Relaxed structures: Ba2GaTe4

One point defect at a time was put into Ba2GaTe4: Te vacancy (site 3 of 3); H interstitial. The perfect cell has 28 atoms. Its lattice was held, and the atoms relaxed.

A neutral Te vacancy (site 3 of 3) in Ba2GaTe4 (P21/m), 28-atom cell, relaxed in r2SCAN:
27
Lattice="8.1762 6.7927 -0.006 8.1762 -6.7927 -0.006 -5.2124 0 -9.4299" pbc="T T T"
Ba 0.605 1.722 -8.983
Ba 8.956 1.792 -8.803
Te 1.77 -1.668 -8.712
Te 1.992 5.177 -8.67
Ga 4.381 1.765 -7.714
Ga 4.417 -5.175 -7.598
Te 6.294 0.103 -7.052
Te 6.316 -3.477 -6.968
Te -1.875 -0.206 -6.87
Te 6.278 3.597 -6.948
Te 2.482 1.644 -5.967
Te 10.694 1.661 -5.813
Ba 3.345 5.042 -5.431
Ba 3.743 -1.773 -5.256
Ba 7.761 -5.002 -4.068
Ba 7.48 1.717 -4.06
Te 0.53 -1.646 -3.59
Te 8.573 -1.663 -3.517
Te 4.912 -3.947 -2.47
Te 4.858 0.095 -2.5
Te 4.798 3.939 -2.443
Ga 6.459 -1.877 -1.873
Ga 7.001 4.899 -1.733
Te 9.189 1.769 -0.827
Te 9.302 -5.132 -0.728
Ba 2.489 -1.725 -0.649
Ba 10.237 -1.694 -0.46

A neutral Te vacancy (site 3 of 3) in Ba2GaTe4 (P21/m), 28-atom cell, relaxed in PBEsol:
27
Lattice="7.9819 6.6572 -0.034 7.9819 -6.6572 -0.034 -5.0561 0 -9.2564" pbc="T T T"
Ba 0.609 1.704 -8.83
Ba 8.754 1.737 -8.716
Te 1.747 -1.63 -8.534
Te 2.016 5.091 -8.464
Ga 4.293 1.712 -7.6
Ga 4.311 -5.031 -7.498
Te 6.226 -3.3 -6.872
Te 6.204 0.001 -6.942
Te 6.196 3.459 -6.861
Te -1.763 -0.103 -6.756
Te 2.424 1.595 -5.835
Te 10.423 1.622 -5.729
Ba 3.373 4.94 -5.343
Ba 3.633 -1.742 -5.189
Ba 7.563 -4.896 -4.016
Ba 7.297 1.69 -4.02
Te 0.545 -1.605 -3.569
Te 8.397 -1.615 -3.539
Te 4.728 -3.889 -2.477
Te 4.714 0.115 -2.488
Te 4.678 3.782 -2.387
Ga 6.312 -1.854 -1.874
Ga 6.898 4.724 -1.692
Te 8.945 1.759 -0.89
Te 9.072 -5.011 -0.803
Ba 2.46 -1.676 -0.614
Ba 9.977 -1.64 -0.515

A neutral H interstitial in Ba2GaTe4 (P21/m), 28-atom cell, relaxed in r2SCAN:
29
Lattice="8.1762 6.7927 -0.006 8.1762 -6.7927 -0.006 -5.2124 0 -9.4299" pbc="T T T"
Ba 8.745 1.49 -8.793
Ba 0.656 1.839 -8.814
Te 2.031 -2.075 -8.658
Te 1.936 5.068 -8.627
H 0.909 -0.909 -8.189
Ga 4.432 1.627 -7.564
Ga 4.419 -5.14 -7.544
Te 6.28 -3.353 -6.884
Te -1.859 -0.093 -6.948
Te 6.296 3.392 -6.921
Te 6.266 -0.162 -6.85
Te 2.482 1.577 -5.838
Te 10.668 1.622 -5.804
Ba 3.562 5.015 -5.34
Ba 3.619 -1.776 -5.131
Ba 7.588 -5.16 -4.024
Ba 7.58 1.649 -3.993
Te 8.658 -1.763 -3.49
Te 0.483 -1.745 -3.489
Te 13.026 -0.025 -2.47
Te 4.837 3.321 -2.433
Te 4.818 -3.623 -2.349
Te 4.882 0.056 -2.26
Ga 6.647 -1.817 -1.877
Ga 6.727 5.039 -1.759
Te 9.185 1.597 -0.679
Te 9.112 -4.971 -0.646
Ba 2.268 -1.751 -0.489
Ba 10.571 -1.689 -0.528

A neutral H interstitial in Ba2GaTe4 (P21/m), 28-atom cell, relaxed in PBEsol:
29
Lattice="7.9819 6.6572 -0.034 7.9819 -6.6572 -0.034 -5.0561 0 -9.2564" pbc="T T T"
Ba 8.55 1.463 -8.702
Ba 0.683 1.772 -8.688
Te 2.021 -2.05 -8.466
Te 1.922 4.964 -8.447
H 0.832 -0.912 -7.989
Ga 4.34 1.607 -7.458
Ga 4.329 -5.05 -7.441
Te 6.206 -3.294 -6.784
Te -1.725 -0.116 -6.816
Te 6.227 3.346 -6.814
Te 6.186 -0.152 -6.736
Te 2.422 1.549 -5.713
Te 10.411 1.582 -5.717
Ba 3.511 4.91 -5.281
Ba 3.571 -1.742 -5.093
Ba 7.403 -5.047 -3.969
Ba 7.4 1.62 -3.942
Te 0.508 -1.705 -3.478
Te 8.506 -1.718 -3.492
Te 12.677 -0.016 -2.5
Te 4.679 3.237 -2.425
Te 4.666 -3.545 -2.341
Te 4.722 0.064 -2.27
Ga 6.529 -1.772 -1.848
Ga 6.59 4.935 -1.753
Te 8.979 1.576 -0.751
Te 8.879 -4.854 -0.713
Ba 2.215 -1.707 -0.487
Ba 10.335 -1.651 -0.529
